Tetragonal RhNiTi2 from first principles

RhNiTi2 was built from RhNiAl2 (P4/mmm; itself made from RhAl by substitution) by replacing Al by Ti.

Method
Structure relaxed by PBEsol in the program VASP. Also run on that structure: r2SCAN (VASP). Relaxed separately: the machine-learned potential MACE-MPA-0.

Computing times, on virtual CPUs of a shared Intel Xeon server
Method | k-points | One run
PBEsol (VASP) | 13×13×7 | 67 s on 1 CPU
r2SCAN (VASP) | 13×13×7 | 6.3 min on 1 CPU
MACE-MPA-0 | n/a | under 1 s on 1 CPU
One run is the wall time to compute the 4-atom cell from scratch, at fixed geometry with those k-points, plus any analysis of its bands, orbitals and charges, which differs between methods.

A machine-learned potential finds that this structure, once disturbed, distorts and gains at least 16 meV per atom. The properties listed below are for a state with no moment on Ni. The Fermi velocity is from interpolated bands, which at times puts it 10 to 20% too low. The density of states is a broadened average over interpolated bands, and can be 20% or more from the value at the Fermi level itself.

Structure
data_RhNiTi2
_symmetry_space_group_name_H-M 'P4/mmm'
_symmetry_Int_Tables_number 123
_cell_length_a 2.95
_cell_length_b 2.95
_cell_length_c 6.314
_cell_angle_alpha 90
_cell_angle_beta 90
_cell_angle_gamma 90
loop_
_atom_site_label
_atom_site_fract_x
_atom_site_fract_y
_atom_site_fract_z
Ti1 0 0 0.2613
Ni1 0.5 0.5 0.5
Rh1 0.5 0.5 0

Stability
At 0 K, PBEsol finds no imaginary vibration at the zone centre, though MACE-MPA-0 finds it unstable, with imaginary vibration in a supercell of 16 atoms (down to 95i cm⁻¹).

Properties
Property | PBEsol | MACE-MPA-0 | r2SCAN
Formation energy (eV/atom) | −0.561 | −0.558 | n/a
Volume per atom (Å³) | 13.74 | 14.31 | n/a
Bulk modulus (GPa) | 192 | 153 | n/a
Density of states at E_F (states/eV per atom) | 1.15 | n/a | 1.05
Shear modulus (GPa) | 50 | 32 | n/a
Debye temperature from elasticity (K) | 356 | 288 | n/a
Highest phonon at Γ (cm⁻¹) | 303 | 261 | n/a
Mean Fermi velocity (10⁵ m/s) | 2.7 | n/a | 2.8

It has no band gap in PBEsol, and the states at the Fermi level are mainly Ti d and Ni d.